Relaxed structures: Nb3Au2

In Nb3Au2, one Nb atom in 15 (next to 2 Au and 12 Nb) was replaced by Ru or Pt. All runs used one cell of 25 atoms, in which the atoms and the lattice relaxed.

Ru substituting for Nb (next to 2 Au and 12 Nb) in Nb3Au2 (I4/mmm), 1 in 15, relaxed in r2SCAN:
{"group": "I4/m", "cell": {"a": 7.56, "c": 15.28}, "sites": [["Au", "4e", 0, 0, 0.1981], ["Au", "16i", 0.0988, 0.7001, 0.3005], ["Nb", "4e", 0, 0, 0.3996], ["Nb", "8h", 0.1019, 0.6995, 0.5], ["Nb", "16i", 0.0987, 0.7016, 0.0995], ["Ru", "2a", 0, 0, 0]]}

Ru substituting for Nb (next to 2 Au and 12 Nb) in Nb3Au2 (I4/mmm), 1 in 15, relaxed in PBEsol:
{"group": "I4/m", "cell": {"a": 7.502, "c": 15.143}, "sites": [["Au", "4e", 0, 0, 0.1983], ["Au", "16i", 0.0987, 0.7003, 0.3001], ["Nb", "4e", 0, 0, 0.3995], ["Nb", "8h", 0.1018, 0.6995, 0.5], ["Nb", "16i", 0.0988, 0.7017, 0.0996], ["Ru", "2a", 0, 0, 0]]}

Ru substituting for Nb (next to 2 Au and 12 Nb) in Nb3Au2 (I4/mmm), 1 in 15, relaxed in r2SCAN+SOC:
{"group": "I4/m", "cell": {"a": 7.559, "c": 15.231}, "sites": [["Au", "4e", 0, 0, 0.1982], ["Au", "16i", 0.0987, 0.7002, 0.3002], ["Nb", "4e", 0, 0, 0.3989], ["Nb", "8h", 0.1018, 0.6995, 0.5], ["Nb", "16i", 0.0987, 0.7016, 0.1002], ["Ru", "2a", 0, 0, 0]]}

Ru substituting for Nb (next to 2 Au and 12 Nb) in Nb3Au2 (I4/mmm), 1 in 15, relaxed in HSE06:
{"group": "I4/m", "cell": {"a": 7.522, "c": 15.286}, "sites": [["Au", "4e", 0, 0, 0.1978], ["Au", "16i", 0.0988, 0.7001, 0.3006], ["Nb", "4e", 0, 0, 0.4005], ["Nb", "8h", 0.102, 0.6994, 0.5], ["Nb", "16i", 0.0987, 0.7015, 0.0987], ["Ru", "2a", 0, 0, 0]]}

Pt substituting for Nb (next to 2 Au and 12 Nb) in Nb3Au2 (I4/mmm), 1 in 15, relaxed in r2SCAN:
{"group": "I4/m", "cell": {"a": 7.56, "c": 15.339}, "sites": [["Au", "4e", 0, 0, 0.1974], ["Au", "16i", 0.0996, 0.7004, 0.3001], ["Nb", "4e", 0, 0, 0.3995], ["Nb", "8h", 0.103, 0.6988, 0.5], ["Nb", "16i", 0.1004, 0.6975, 0.1009], ["Pt", "2a", 0, 0, 0]]}

Pt substituting for Nb (next to 2 Au and 12 Nb) in Nb3Au2 (I4/mmm), 1 in 15, relaxed in PBEsol:
{"group": "I4/m", "cell": {"a": 7.503, "c": 15.202}, "sites": [["Au", "4e", 0, 0, 0.1976], ["Au", "16i", 0.0995, 0.7005, 0.2998], ["Nb", "4e", 0, 0, 0.3994], ["Nb", "8h", 0.1028, 0.6989, 0.5], ["Nb", "16i", 0.1003, 0.6976, 0.1009], ["Pt", "2a", 0, 0, 0]]}

Pt substituting for Nb (next to 2 Au and 12 Nb) in Nb3Au2 (I4/mmm), 1 in 15, relaxed in r2SCAN+SOC:
{"group": "I4/m", "cell": {"a": 7.557, "c": 15.296}, "sites": [["Au", "4e", 0, 0, 0.1979], ["Au", "16i", 0.0995, 0.7001, 0.2999], ["Nb", "4e", 0, 0, 0.3987], ["Nb", "8h", 0.103, 0.6988, 0.5], ["Nb", "16i", 0.1004, 0.6979, 0.1015], ["Pt", "2a", 0, 0, 0]]}

Pt substituting for Nb (next to 2 Au and 12 Nb) in Nb3Au2 (I4/mmm), 1 in 15, relaxed in HSE06:
{"group": "I4/m", "cell": {"a": 7.522, "c": 15.344}, "sites": [["Au", "4e", 0, 0, 0.1973], ["Au", "16i", 0.0997, 0.7004, 0.3002], ["Nb", "4e", 0, 0, 0.4006], ["Nb", "8h", 0.1033, 0.6987, 0.5], ["Nb", "16i", 0.1004, 0.6975, 0.1002], ["Pt", "2a", 0, 0, 0]]}
